Computed properties of RbAu2PSe4 (I222)

The starting structure is a calculated one from the Alexandria database (agm004774202).

Method
Structure relaxed by HSE06 in our DFT code. Also run on that structure: r2SCAN+SOC (our DFT code). Relaxed separately: r2SCAN (our DFT code).

Computing times, on virtual CPUs of a shared Intel Xeon server
Method | k-points | One run
HSE06 (our DFT code) | 5×5×5 | 2 min on 4 CPUs
r2SCAN (our DFT code) | 5×5×5 | 2 min on 1 CPU
r2SCAN+SOC (our DFT code) | 5×5×5 | 4.1 min on 2 CPUs
HISS (our DFT code) | 3×3×3 | 2.7 min on 1 CPU
One run is the wall time to compute the 8-atom cell from scratch, at fixed geometry with those k-points, plus any analysis of its bands, orbitals and charges, which differs between methods. Semilocal runs correct the energies, forces and stresses of HISS (our DFT code) for a coarse k-mesh, and a single run's time leaves them out.

The formation energy's elemental references include orthorhombic P.

Structure
data_RbAu2PSe4
_symmetry_space_group_name_H-M 'I222'
_symmetry_Int_Tables_number 23
_cell_length_a 6.437
_cell_length_b 8.527
_cell_length_c 9.014
_cell_angle_alpha 90
_cell_angle_beta 90
_cell_angle_gamma 90
loop_
_atom_site_label
_atom_site_fract_x
_atom_site_fract_y
_atom_site_fract_z
P1 0 0 0.5
Se1 0.1869 0.1588 0.355
Rb1 0 0 0
Au1 0 0.5 0.1656

Rb has 8 Se at 3.68 to 3.77 Å; P has 4 Se at 2.23 Å.

Properties
Property | HSE06 | r2SCAN | r2SCAN+SOC
Band gap (eV) | 2.24 | 1.43 | 1.61
Formation energy (eV/atom) | −0.442 | −0.441 | n/a
Volume per atom (Å³) | 30.92 | 29.69 | n/a
Harmonic-mean electron mass (m_e) | n/a | 0.737 | 0.692
Harmonic-mean hole mass (m_e) | n/a | 0.63 | 0.86

In HSE06 the gap is nearly direct. GAM in the program VASP disagrees on the harmonic-mean electron mass, giving 0.332 m_e. LDA in the program GPAW disagrees on the harmonic-mean electron mass, giving 0.335 m_e.

Stability
At 0 K, PBEsol in our DFT code finds almost no stiffness against one strain.